Relaxed structures: CS2

Hydrostatic pressure was applied to CS2. The atoms and the lattice relaxed at each pressure.

CS2 (Cmce), relaxed in HSE06+D3 (VASP):
{"group": "Cmce", "cell": {"a": 6.636, "b": 5.601, "c": 9.527}, "sites": [["C", "4a", 0, 0, 0], ["S", "8f", 0, 0.1883, 0.1181]]}

CS2 (Cmce), relaxed in rev-vdW-DF2 (VASP):
{"group": "Cmce", "cell": {"a": 6.155, "b": 5.37, "c": 9.119}, "sites": [["C", "4a", 0, 0, 0], ["S", "8f", 0, 0.201, 0.1231]]}

CS2 (Cmce), relaxed in r2SCAN+D3(BJ) (VASP):
{"group": "Cmce", "cell": {"a": 6.179, "b": 5.387, "c": 9.209}, "sites": [["C", "4a", 0, 0, 0], ["S", "8f", 0, 0.1978, 0.122]]}

CS2 (Cmce), relaxed in LDA (GPAW) (doubtful: it relaxed to a cell whose proportions differ from the given one's by over 8%):
{"group": "Cmce", "cell": {"a": 5.635, "b": 5.15, "c": 8.873}, "sites": [["C", "4a", 0, 0, 0], ["S", "8f", 0, 0.2, 0.1311]]}

CS2 (Cmce), at 0.5 GPa, relaxed in rev-vdW-DF2 (VASP) (doubtful: two programs disagree under rev-vdW-DF2):
{"group": "Cmce", "cell": {"a": 5.978, "b": 5.263, "c": 9.006}, "sites": [["C", "4a", 0, 0, 0], ["S", "8f", 0, 0.2042, 0.1251]]}

CS2 (Cmce), at 0.5 GPa, relaxed in r2SCAN+D3(BJ) (VASP) (doubtful: two programs disagree under rev-vdW-DF2):
{"group": "Cmce", "cell": {"a": 6.046, "b": 5.297, "c": 9.018}, "sites": [["C", "4a", 0, 0, 0], ["S", "8f", 0, 0.2029, 0.1235]]}

CS2 (Cmce), at 0.5 GPa, relaxed in LDA (GPAW) (doubtful: it relaxed to a cell whose proportions differ from the given one's by over 8%):
{"group": "Cmce", "cell": {"a": 5.571, "b": 5.086, "c": 8.748}, "sites": [["C", "4a", 0, 0, 0], ["S", "8f", 0, 0.2052, 0.1315]]}

CS2 (Cmce), at 1 GPa, relaxed in rev-vdW-DF2 (VASP) (doubtful: two programs disagree under rev-vdW-DF2):
{"group": "Cmce", "cell": {"a": 5.883, "b": 5.207, "c": 8.851}, "sites": [["C", "4a", 0, 0, 0], ["S", "8f", 0, 0.2083, 0.1262]]}

CS2 (Cmce), at 1 GPa, relaxed in r2SCAN+D3(BJ) (VASP) (doubtful: two programs disagree under rev-vdW-DF2):
{"group": "Cmce", "cell": {"a": 5.927, "b": 5.211, "c": 8.947}, "sites": [["C", "4a", 0, 0, 0], ["S", "8f", 0, 0.2057, 0.1247]]}

CS2 (Cmce), at 1 GPa, relaxed in LDA (GPAW):
{"group": "Cmce", "cell": {"a": 5.516, "b": 5.037, "c": 8.65}, "sites": [["C", "4a", 0, 0, 0], ["S", "8f", 0, 0.2092, 0.1319]]}

CS2 (Cmce), at 2 GPa, relaxed in HSE06+D3 (VASP):
{"group": "Cmce", "cell": {"a": 5.967, "b": 5.196, "c": 8.864}, "sites": [["C", "4a", 0, 0, 0], ["S", "8f", 0, 0.2052, 0.1253]]}

CS2 (Cmce), at 2 GPa, relaxed in rev-vdW-DF2 (VASP):
{"group": "Cmce", "cell": {"a": 5.756, "b": 5.126, "c": 8.61}, "sites": [["C", "4a", 0, 0, 0], ["S", "8f", 0, 0.2151, 0.1275]]}

CS2 (Cmce), at 2 GPa, relaxed in r2SCAN+D3(BJ) (VASP):
{"group": "Cmce", "cell": {"a": 5.797, "b": 5.146, "c": 8.697}, "sites": [["C", "4a", 0, 0, 0], ["S", "8f", 0, 0.2116, 0.1262]]}

CS2 (Cmce), at 2 GPa, relaxed in LDA (GPAW):
{"group": "Cmce", "cell": {"a": 5.423, "b": 4.966, "c": 8.495}, "sites": [["C", "4a", 0, 0, 0], ["S", "8f", 0, 0.215, 0.1327]]}
